Relaxed structures: W4SeTe7

Biaxial strain was applied to W4SeTe7 in the (0001) plane. Positive strain is tensile. The atoms and the rest of the lattice relaxed, so that the only stress is the imposed one.

W4SeTe7 (P3m1), -2% biaxial strain in the (0001) plane, relaxed in rev-vdW-DF2 (VASP):
{"group": "P3m1", "cell": {"a": 3.435, "c": 28.255}, "sites": [["Se", "1b", "1/3", "2/3", 0.3112], ["Te", "1b", "1/3", "2/3", 0.4351], ["Te", "1b", "1/3", "2/3", 0.8102], ["Te", "1b", "1/3", "2/3", 0.9421], ["Te", "1c", "2/3", "1/3", 0.0634], ["Te", "1c", "2/3", "1/3", 0.1953], ["Te", "1c", "2/3", "1/3", 0.5569], ["Te", "1c", "2/3", "1/3", 0.6888], ["W", "1b", "1/3", "2/3", 0.1293], ["W", "1b", "1/3", "2/3", 0.6228], ["W", "1c", "2/3", "1/3", 0.3688], ["W", "1c", "2/3", "1/3", 0.8761]]}

W4SeTe7 (P3m1), -1% biaxial strain in the (0001) plane, relaxed in rev-vdW-DF2 (VASP):
{"group": "P3m1", "cell": {"a": 3.47, "c": 28.114}, "sites": [["Se", "1b", "1/3", "2/3", 0.3113], ["Te", "1b", "1/3", "2/3", 0.4349], ["Te", "1b", "1/3", "2/3", 0.8104], ["Te", "1b", "1/3", "2/3", 0.9419], ["Te", "1c", "2/3", "1/3", 0.0636], ["Te", "1c", "2/3", "1/3", 0.1951], ["Te", "1c", "2/3", "1/3", 0.5571], ["Te", "1c", "2/3", "1/3", 0.6887], ["W", "1b", "1/3", "2/3", 0.1293], ["W", "1b", "1/3", "2/3", 0.6228], ["W", "1c", "2/3", "1/3", 0.3688], ["W", "1c", "2/3", "1/3", 0.8761]]}

W4SeTe7 (P3m1), +1% biaxial strain in the (0001) plane, relaxed in rev-vdW-DF2 (VASP):
{"group": "P3m1", "cell": {"a": 3.541, "c": 27.842}, "sites": [["Se", "1b", "1/3", "2/3", 0.3117], ["Te", "1b", "1/3", "2/3", 0.4346], ["Te", "1b", "1/3", "2/3", 0.8107], ["Te", "1b", "1/3", "2/3", 0.9415], ["Te", "1c", "2/3", "1/3", 0.0639], ["Te", "1c", "2/3", "1/3", 0.1947], ["Te", "1c", "2/3", "1/3", 0.5575], ["Te", "1c", "2/3", "1/3", 0.6883], ["W", "1b", "1/3", "2/3", 0.1293], ["W", "1b", "1/3", "2/3", 0.6229], ["W", "1c", "2/3", "1/3", 0.3688], ["W", "1c", "2/3", "1/3", 0.8761]]}

W4SeTe7 (P3m1), +2% biaxial strain in the (0001) plane, relaxed in rev-vdW-DF2 (VASP):
{"group": "P3m1", "cell": {"a": 3.576, "c": 27.707}, "sites": [["Se", "1b", "1/3", "2/3", 0.3118], ["Te", "1b", "1/3", "2/3", 0.4345], ["Te", "1b", "1/3", "2/3", 0.8109], ["Te", "1b", "1/3", "2/3", 0.9413], ["Te", "1c", "2/3", "1/3", 0.0641], ["Te", "1c", "2/3", "1/3", 0.1945], ["Te", "1c", "2/3", "1/3", 0.5577], ["Te", "1c", "2/3", "1/3", 0.6881], ["W", "1b", "1/3", "2/3", 0.1293], ["W", "1b", "1/3", "2/3", 0.6229], ["W", "1c", "2/3", "1/3", 0.3688], ["W", "1c", "2/3", "1/3", 0.8761]]}

W4SeTe7 (P3m1), +2% biaxial strain in the (0001) plane, other dimensions held, relaxed in rev-vdW-DF2 (VASP):
{"group": "P3m1", "cell": {"a": 3.576, "c": 27.978}, "sites": [["Se", "1b", "1/3", "2/3", 0.3125], ["Te", "1b", "1/3", "2/3", 0.434], ["Te", "1b", "1/3", "2/3", 0.8114], ["Te", "1b", "1/3", "2/3", 0.9407], ["Te", "1c", "2/3", "1/3", 0.0646], ["Te", "1c", "2/3", "1/3", 0.1939], ["Te", "1c", "2/3", "1/3", 0.5583], ["Te", "1c", "2/3", "1/3", 0.6876], ["W", "1b", "1/3", "2/3", 0.1292], ["W", "1b", "1/3", "2/3", 0.6229], ["W", "1c", "2/3", "1/3", 0.3689], ["W", "1c", "2/3", "1/3", 0.876]]}
